Crystal record: MgCdZn2Te3S (Cm)

MgCdZn2Te3S was derived from MgCdZn2O4 (P-42m; itself made from ZnO by substitution) by replacing O by S, then replacing 75% of the S by Te in an ordered pattern.

How was it computed?
We optimised the atoms and lattice with plane-wave r2SCAN in our DFT code, keeping the symmetry. We then ran G0W0@r2SCAN (VASP) on the result. For comparison we relaxed it with PBEsol (our DFT code).

Computing times, on virtual CPUs of a shared AMD EPYC server
Method | k-points | One run
r2SCAN (our DFT code) | 5×5×5 | 2.1 min on 1 CPU
PBEsol (our DFT code) | 5×5×5 | 84 s on 1 CPU
HISS (our DFT code) | 3×3×3 | 1.7 min on 1 CPU
HSE06 (VASP) | 3×3×3 | not given
G0W0@r2SCAN (VASP) | 3×3×3 | not given
evGW@r2SCAN (VASP) | 2×2×2 | not given
One run is the wall time to compute the 8-atom cell from scratch, at fixed geometry with those k-points, plus any analysis of its bands, orbitals and charges, which differs between methods.

The G0W0@r2SCAN gap is rough, as its basis and k-mesh aren't fully converged. Spin-orbit coupling is left out of the properties listed below, though the crystal holds Te. The formation energy's elemental references include the S8 molecule.

Where are the atoms?
The crystal is monoclinic, Cm (No. 8), with a = 8.678 Å, b = 8.569 Å, c = 6.188 Å, β = 90.3°. Its sites are Te 4b (0.003, 0.244, 0.731), 2a (0.247, 0, 0.261); S 2a (0.752, 0, 0.271); Mg 2a (0.976, 0, 0.024); Zn 4b (0.252, 0.265, 0.486); Cd 2a (0.514, 0, 0.011).

What is known of its stability?
At 0 K, r2SCAN finds no imaginary vibration at the zone centre. Its r2SCAN energy of mixing from MgCdZn2S4 and MgCdZn2Te4 in the P-42m structure is +36 meV/atom.

What does the calculation predict?
Band gap (eV): r2SCAN gives 1.51, G0W0@r2SCAN gives 2.21, PBEsol gives 0.98
Formation energy (eV/atom): r2SCAN gives −0.745, PBEsol gives −0.562
Volume per atom (Å³): r2SCAN gives 28.76, PBEsol gives 28.11
Mean static permittivity: r2SCAN gives 9.7

In r2SCAN the gap is direct; the valence edge is mainly Te p. evGW@r2SCAN tends to overestimate gaps. The self-consistent evGW@r2SCAN in the program VASP gives a band gap of 2.36 eV.